Nb4CrSi3 (I4/mcm)

The starting structure is Materials Project mp-1189988.

VASP relaxed the atoms and the lattice in PBE, with PBE PAW potentials (Si, Cr_pv, Nb_pv), a 520 eV cutoff, Gaussian smearing of 0.1 eV and 6×6×6 k-points along the computed cell's own vectors. The spins are collinear and spin–orbit coupling is left out, so no moment has an orbital part. An atom's moment is the part within a sphere round it, so the atoms' moments needn't add up to the cell's. In a test, a search of spin orders like the one below ended with antiparallel spins for three in four known antiferromagnets, and with parallel ones for seven in eight ferromagnets.

Computing times, on virtual CPUs of a shared server
Method | k-points | Work | Runs | Total CPU time
PBE (VASP) | 6×6×6 | 1 cell of 16 atoms, relaxed | 3 | 3.3 h
A total includes any relaxation, mostly from another method's geometry, and further runs for band edges, spin states, other properties or references, whose cells and meshes can differ.

The PBE formation energy is against the pure elements, each relaxed by the same method, and has no fitted corrections. In a test on known compounds, such values lay typically 0.05 eV per atom from measured enthalpies, and over 0.18 in one case of ten. It doesn't show whether the crystal is stable against other compounds.

The crystal is tetragonal, I4/mcm (No. 140), with a = 9.952 Å, c = 4.941 Å. These and the sites are of the conventional cell, and the computed one has 16 atoms.

Element | Site | Position | Spin moment in PBE (μB)
Si | 8h | 0.3466, 0.1534, 0 | 0.00
Si | 4a | 0, 0, 1/4 | 0.00
Cr | 4b | 0, 1/2, 1/4 | 0.00
Nb | 16k | 0.0815, 0.2202, 0 | 0.00

Net spin moment of the 16-atom cell: PBE gives 0.00 μB
Formation energy: PBE gives −0.591 eV/atom
Volume: PBE gives 15.29 Å³ per atom

In PBE the state given has no atom with a moment of 0.1 μB or more, and no gap or one of under 0.1 eV. Its spins started with sizes of 3 μB on Cr. The crystal was first relaxed from a start with parallel spins, and one other pattern of signs was then tried at that geometry. The first state is the one given. The other had antiparallel spins that cancel, and lay within 1 meV per atom of Cr of it, above or below. So small a difference leaves the true order open. The relaxation kept the symmetry of the atoms and their starting spins. Any distortions of under 0.02 Å were then averaged out.